Trigonal CaFeSb2O6 from first principles

This crystal was built from CaFeBi2O6 (R3) by replacing Bi by Sb.

The geometry is from r2SCAN (VASP, 520 eV cutoff) under symmetry constraints. Values from PBEsol (VASP) and the machine-learned potential PET-OMat-S follow a separate relaxation.

Computing times, on virtual CPUs of a shared Intel Xeon server
Method | k-points | One run
r2SCAN (VASP) | 5×5×5 | not given
PBEsol (VASP) | 5×5×5 | not given
LAK (VASP) | 5×5×5 | not given
OFR2 (VASP) | 5×5×5 | not given
HSE06 (VASP) | 3×3×3 | not given
PET-OMat-S | n/a | under 1 s on 1 CPU
PBEsol+DMFT (w2dynamics) | 8×8×8 | 8.6 min on 8 CPUs
One run is the wall time to compute the 10-atom cell from scratch, at fixed geometry with those k-points, plus any analysis of its bands, orbitals and charges, which differs between methods. DMFT's k-points and times are for primitive cells, which can have fewer atoms, and one run covers its bands and all the iterations of its loop.

Spin-orbit coupling is left out of the properties listed below, though the crystal holds Sb. Optical values are for the mean permittivity over polarisations, from direct transitions, broadened by 0.1 eV or more, and lack excitons, local fields and phonons. They have a k-mesh of their own, which can leave them a few per cent off. The onset of absorption is not the band gap. In tests on known crystals, it was typically 23% too low in PBEsol and 8% too low in r2SCAN. Where d or f shells are partly filled, semilocal DFT can put their empty levels several eV too low, or make an insulator a metal, and the spectrum is then far off. They have a k-mesh of their own (8×8×8), which can leave them a few per cent off. In tests on transparent crystals, the index at 589 nm was typically 11% too high in PBEsol and 6% too high in r2SCAN. Bulk CaFeSb2O6 was computed with parallel spins. At its relaxed geometry under PBEsol, one antiparallel start ends about 65 meV per magnetic atom higher, and no other order was tried. A review of the runs doubts the band gap from HSE06 (VASP), as the run may have ended in a false, metastable or unconverged electronic or spin state.

The crystal is trigonal, R3 (No. 146, hexagonal axes), with a = 5.409 Å, c = 16.320 Å. Its sites are O 9b (0.3006, 0.3305, 0.2592), 9b (0.3022, 0.0036, 0.1215); Ca 3a (0, 0, 0.9940); Fe 3a (0, 0, 0.5265); Sb 3a (0, 0, 0.2025), 3a (0, 0, 0.7386). Ca has 6 O at 2.26 to 2.64 Å; Fe has 6 O at 2.04 to 2.24 Å.

Property | Method and value
Band gap (eV) | r2SCAN gives 0.00, PBEsol gives 0.12
Formation energy (eV/atom) | r2SCAN gives −1.796, PBEsol gives −1.651
Spin moment per atom (μB) | r2SCAN gives 0.40, PBEsol gives 0.40
Volume per atom (Å³) | r2SCAN gives 13.78, PBEsol gives 13.16, PET-OMat-S gives 13.97
Onset of strong absorption (10 per μm), in eV | PBEsol gives 0.25
Reflectance at 589 nm (%) | r2SCAN gives 13.9, PBEsol gives 24.0

It has no band gap in r2SCAN. The hybrid CAM-B3LYP in the program VASP has no result, as it ends with partly filled bands, in which exact exchange at long range can trap a run. Dynamical mean-field theory (PBEsol+DMFT in w2dynamics; U = 7.2 eV and J = 0.82 eV on Fe d; a static U of 8 eV on O p and 2 eV on Sb p) describes the paramagnet at 600 K. Such results depend on U and J, and a gap is typically 0.6 eV off. The paramagnet is an insulator, whose states are 93% Fe d just below the gap and 1% just above. It has a gap of about 1.7 eV and unscreened d moments of up to 3.9 μB.

At 0 K, PET-OMat-S finds no imaginary vibration in a supercell of 80 atoms.